Relaxed structures: ScPt2Zn3

In ScPt2Zn3, a fraction x of the Sc atoms was replaced by Y. Every composition used one cell of 12 atoms with 2 of these sites, and the atoms and the lattice relaxed.

ScPt2Zn3 (Cmmm), relaxed in r2SCAN:
{"group": "Cmmm", "cell": {"a": 5.111, "b": 8.83, "c": 4.284}, "sites": [["Pt", "4i", 0, 0.3332, 0], ["Sc", "2a", 0, 0, 0], ["Zn", "2c", 0, 0.5, 0.5], ["Zn", "4f", 0.25, 0.25, 0.5]]}

ScPt2Zn3 (Cmmm), relaxed in PBEsol:
{"group": "Cmmm", "cell": {"a": 5.078, "b": 8.774, "c": 4.274}, "sites": [["Pt", "4i", 0, 0.3332, 0], ["Sc", "2a", 0, 0, 0], ["Zn", "2c", 0, 0.5, 0.5], ["Zn", "4f", 0.25, 0.25, 0.5]]}

ScPt2Zn3 (Cmmm), relaxed in HSE06:
{"group": "Cmmm", "cell": {"a": 5.136, "b": 8.88, "c": 4.301}, "sites": [["Pt", "4i", 0, 0.3333, 0], ["Sc", "2a", 0, 0, 0], ["Zn", "2c", 0, 0.5, 0.5], ["Zn", "4f", 0.25, 0.25, 0.5]]}

ScPt2Zn3 (Cmmm), relaxed in HSEsol:
{"group": "Cmmm", "cell": {"a": 5.083, "b": 8.791, "c": 4.263}, "sites": [["Pt", "4i", 0, 0.3333, 0], ["Sc", "2a", 0, 0, 0], ["Zn", "2c", 0, 0.5, 0.5], ["Zn", "4f", 0.25, 0.25, 0.5]]}

YScPt4Zn6 (Immm), relaxed in PBEsol:
{"group": "Immm", "cell": {"a": 5.156, "b": 8.512, "c": 8.909}, "sites": [["Pt", "4i", 0, 0, 0.3384], ["Pt", "4j", 0, 0.5, 0.3269], ["Sc", "2d", 0, 0.5, 0], ["Y", "2a", 0, 0, 0], ["Zn", "4h", 0, 0.2535, 0.5], ["Zn", "8k", 0.25, 0.25, 0.25]]}

YScPt4Zn6 (Immm), relaxed in HSE06:
{"group": "Immm", "cell": {"a": 5.224, "b": 8.567, "c": 9.016}, "sites": [["Pt", "4i", 0, 0, 0.3384], ["Pt", "4j", 0, 0.5, 0.3267], ["Sc", "2d", 0, 0.5, 0], ["Y", "2a", 0, 0, 0], ["Zn", "4h", 0, 0.2536, 0.5], ["Zn", "8k", 0.25, 0.25, 0.25]]}

YScPt4Zn6 (Immm), relaxed in HSEsol:
{"group": "Immm", "cell": {"a": 5.169, "b": 8.488, "c": 8.925}, "sites": [["Pt", "4i", 0, 0, 0.3384], ["Pt", "4j", 0, 0.5, 0.3269], ["Sc", "2d", 0, 0.5, 0], ["Y", "2a", 0, 0, 0], ["Zn", "4h", 0, 0.2536, 0.5], ["Zn", "8k", 0.25, 0.25, 0.25]]}

YPt2Zn3 (Cmmm), relaxed in r2SCAN:
{"group": "Cmmm", "cell": {"a": 5.266, "b": 9.11, "c": 4.254}, "sites": [["Pt", "4i", 0, 0.3334, 0], ["Y", "2a", 0, 0, 0], ["Zn", "2c", 0, 0.5, 0.5], ["Zn", "4f", 0.25, 0.25, 0.5]]}

YPt2Zn3 (Cmmm), relaxed in PBEsol:
{"group": "Cmmm", "cell": {"a": 5.225, "b": 9.041, "c": 4.241}, "sites": [["Pt", "4i", 0, 0.3334, 0], ["Y", "2a", 0, 0, 0], ["Zn", "2c", 0, 0.5, 0.5], ["Zn", "4f", 0.25, 0.25, 0.5]]}
